Mg2La2Li2Si3Ge (C2)

Mg2La2Li2Si3Ge was modelled from MgLaAgSi2 (I-4m2) by replacing 25% of the Si by Ge in an ordered pattern, then replacing Ag by Li.

We optimised the atoms and lattice with plane-wave r2SCAN, keeping the symmetry. For comparison we relaxed it with the hybrid HSE06, PBEsol and the machine-learned potential PET-MAD-S 1.6.

Computing times, on virtual CPUs of a shared AMD EPYC server
Method | k-points | One run
r2SCAN | 6×5×6 | 1.8 min on 1 CPU
PBEsol | 6×5×6 | 74 s on 1 CPU
r2SCAN+SOC | 6×5×6 | 2.1 min on 2 CPUs
HSE06 | 6×5×6 | 96 s on 4 CPUs
HISS | 6×5×6 | 2.2 min on 4 CPUs
PET-MAD-S 1.6 | n/a | under 1 s on 1 CPU
One run is the wall time to compute the 10-atom cell from scratch, at fixed geometry with those k-points, plus any analysis of its bands, orbitals and charges, which differs between methods.

HSE06 tends to make a metal's bands too wide and its moments too large, so a GGA is often nearer to measurement. The density of states is a broadened average over interpolated bands, and can be 20% or more from the value at the Fermi level itself.

The crystal is monoclinic (C2). Its primitive cell in POSCAR format:
Mg2La2Li2Si3Ge
1.0
4.3232 4.3195 0
4.32 -4.3162 0
-2.1616 -2.1597 -5.6064
Mg Ge Si Li La
2 1 3 2 2
Direct
0.5023 0.7524 0.5007
0.9984 0.2476 0.5007
0.109 0.5 0.218
0.6057 0 0.2114
0.3939 0 0.7877
0.8915 0.5 0.7829
0.9993 0.751 0.5005
0.5012 0.249 0.5005
0.9998 0 0.9995
0.4989 0.5 0.9979

Property | Method and value
Formation energy (eV/atom) | r2SCAN gives −0.561, HSE06 gives −0.559, PBEsol gives −0.525, PET-MAD-S 1.6 gives −0.619
Volume per atom (Å³) | r2SCAN gives 20.92, HSE06 gives 20.76, PBEsol gives 20.31, PET-MAD-S 1.6 gives 20.98
Bulk modulus (GPa) | PBEsol gives 63, PET-MAD-S 1.6 gives 60
Density of states at E_F (states/eV per atom) | r2SCAN gives 0.44, HSE06 gives 0.36, PBEsol gives 0.50
Shear modulus (GPa) | PBEsol gives 39, PET-MAD-S 1.6 gives 43
Debye temperature from elasticity (K) | PBEsol gives 375, PET-MAD-S 1.6 gives 395

It has no band gap in r2SCAN. It has none in HSE06 or HISS either.

At 0 K, r2SCAN finds no imaginary vibration at the zone centre.